Relaxed structures: La2Ni4GaSi3

In La2Ni4GaSi3, every Ga atom was replaced by Al or In. Each began in the structure of La2Ni4GaSi3, and the atoms and the lattice relaxed within its symmetry.

La2Ni4GaSi3 (P-4m2), relaxed in PBEsol (VASP):
{"group": "P-4m2", "cell": {"a": 4.086, "c": 9.565}, "sites": [["Ga", "1c", 0.5, 0.5, 0.5], ["La", "2g", 0, 0.5, 0.2473], ["Ni", "1a", 0, 0, 0], ["Ni", "1b", 0.5, 0.5, 0], ["Ni", "2g", 0, 0.5, 0.6315], ["Si", "1d", 0, 0, 0.5], ["Si", "2g", 0, 0.5, 0.8783]]}

La2Ni4InSi3 (P-4m2), relaxed in PBEsol (VASP):
{"group": "P-4m2", "cell": {"a": 4.138, "c": 9.744}, "sites": [["In", "1c", 0.5, 0.5, 0.5], ["La", "2g", 0, 0.5, 0.2382], ["Ni", "1a", 0, 0, 0], ["Ni", "1b", 0.5, 0.5, 0], ["Ni", "2g", 0, 0.5, 0.6455], ["Si", "1d", 0, 0, 0.5], ["Si", "2g", 0, 0.5, 0.8834]]}
